Relaxed structures: Co2In3

Films of Co2In3 were cut with (0001) or (10-10) faces. Each has the bulk's composition, and bare surfaces. The in-plane lattice was held at the bulk's, and all atoms relaxed.

The (0001) surface of Co2In3 (P-3m1), 10.5 Å film, spin-polarized, relaxed in r2SCAN:
10
Lattice="4.4006 0 0 -2.2003 3.811 0 0 0 22.0184" pbc="T T F"
In 0 2.541 6.477
Co 2.2 1.27 7.554
In 0 0 8.285
Co 0 2.541 9.167
In 2.2 1.27 10.182
In 0 2.541 11.836
Co 2.2 1.27 12.852
In 0 0 13.734
Co 0 2.541 14.465
In 2.2 1.27 15.541

The (0001) surface of Co2In3 (P-3m1), 10.5 Å film, spin-polarized, relaxed in PBEsol:
10
Lattice="4.3317 0 0 -2.1658 3.7513 0 0 0 22.0184" pbc="T T F"
In 0 2.501 6.495
Co 2.166 1.25 7.659
In 0 0 8.328
Co 0 2.501 9.131
In 2.166 1.25 10.226
In 0 2.501 11.792
Co 2.166 1.25 12.887
In 0 0 13.69
Co 0 2.501 14.359
In 2.166 1.25 15.523

The (10-10) surface of Co2In3 (P-3m1), 11.3 Å film, spin-polarized, relaxed in r2SCAN:
15
Lattice="4.4006 0 0 0 5.3248 0 0 0 23.0014" pbc="T T F"
In 0 3.238 6.381
Co 0 0.589 6.676
In 2.2 5.203 7.605
Co 0 4.652 8.864
In 0 1.932 9.079
Co 2.2 0.734 10.23
In 2.2 3.465 10.232
In 0 0 11.501
In 2.2 1.859 12.769
Co 2.2 4.59 12.772
In 0 3.392 13.923
Co 0 0.673 14.137
In 2.2 0.122 15.396
Co 0 4.736 16.325
In 0 2.086 16.621

The (10-10) surface of Co2In3 (P-3m1), 11.3 Å film, spin-polarized, relaxed in PBEsol:
15
Lattice="4.3317 0 0 0 5.2638 0 0 0 23.0014" pbc="T T F"
In 0 3.222 6.471
Co 0 0.626 6.739
In 2.166 5.256 7.681
Co 0 4.57 8.927
In 0 1.894 9.114
In 2.166 3.422 10.248
Co 2.166 0.733 10.254
In 0 0 11.501
Co 2.166 4.531 12.748
In 2.166 1.842 12.754
In 0 3.37 13.888
Co 0 0.694 14.074
In 2.166 0.007 15.321
Co 0 4.638 16.263
In 0 2.042 16.53
